Crystal record: La5N4Sb (C2/m)

This crystal was built from La5N4P (C2/m; itself made from LaN by substitution) by replacing P by Sb.

How was it computed?
VASP relaxed the cell in PBEsol, with PBE PAW potentials (N, Sb, La), a 520 eV cutoff, Gaussian smearing of 0.1 eV. A copy was also relaxed with the machine-learned potential PET-MAD-S 1.6.

Computing times, on virtual CPUs of a shared server
Method | k-points | One run
PBEsol (VASP) | 9×9×9 | 4.9 min on 16 CPUs
PET-MAD-S 1.6 | n/a | 3.4 s on 1 CPU
One run is the wall time to compute the 10-atom cell from scratch, at fixed geometry with those k-points, plus any analysis of its bands, orbitals and charges, which differs between methods.

A machine-learned potential finds that this structure, once disturbed, distorts and gains at least 12 meV per atom. The density of states is a broadened average over interpolated bands, and can be 20% or more from the value at the Fermi level itself.

What does the calculation predict?
Formation energy (eV/atom): PBEsol gives −1.280, PET-MAD-S 1.6 gives −1.484
Volume per atom (Å³): PBEsol gives 21.94, PET-MAD-S 1.6 gives 22.20
Bulk modulus (GPa): PET-MAD-S 1.6 gives 72
Density of states at E_F (states/eV per atom): PBEsol gives 0.19

It has no band gap in PBEsol, and the states at the Fermi level are mainly La d.

What is known of its stability?
At 0 K, PET-MAD-S 1.6 finds it unstable, with imaginary vibration in a supercell of 80 atoms (down to 26i cm⁻¹).

Where are the atoms?
The crystal is monoclinic (C2/m). Its primitive cell in JSON:
{"lattice_angstrom": [[0.0, -3.6805, 0.0], [-6.1514, 1.8402, 0.1573], [-1.4649, 1.8402, -9.6542]], "species": ["N", "N", "N", "N", "Sb", "La", "La", "La", "La", "La"], "fractional": [[0.3967, 0.1987, 0.5948], [0.6033, 0.8013, 0.4052], [0.168, 0.6072, 0.7288], [0.832, 0.3928, 0.2712], [0.0, 0.0, 0.0], [0.2055, 0.0756, 0.3354], [0.7945, 0.9244, 0.6646], [0.3954, 0.6119, 0.1789], [0.0, 0.5, 0.5], [0.6046, 0.3881, 0.8211]]}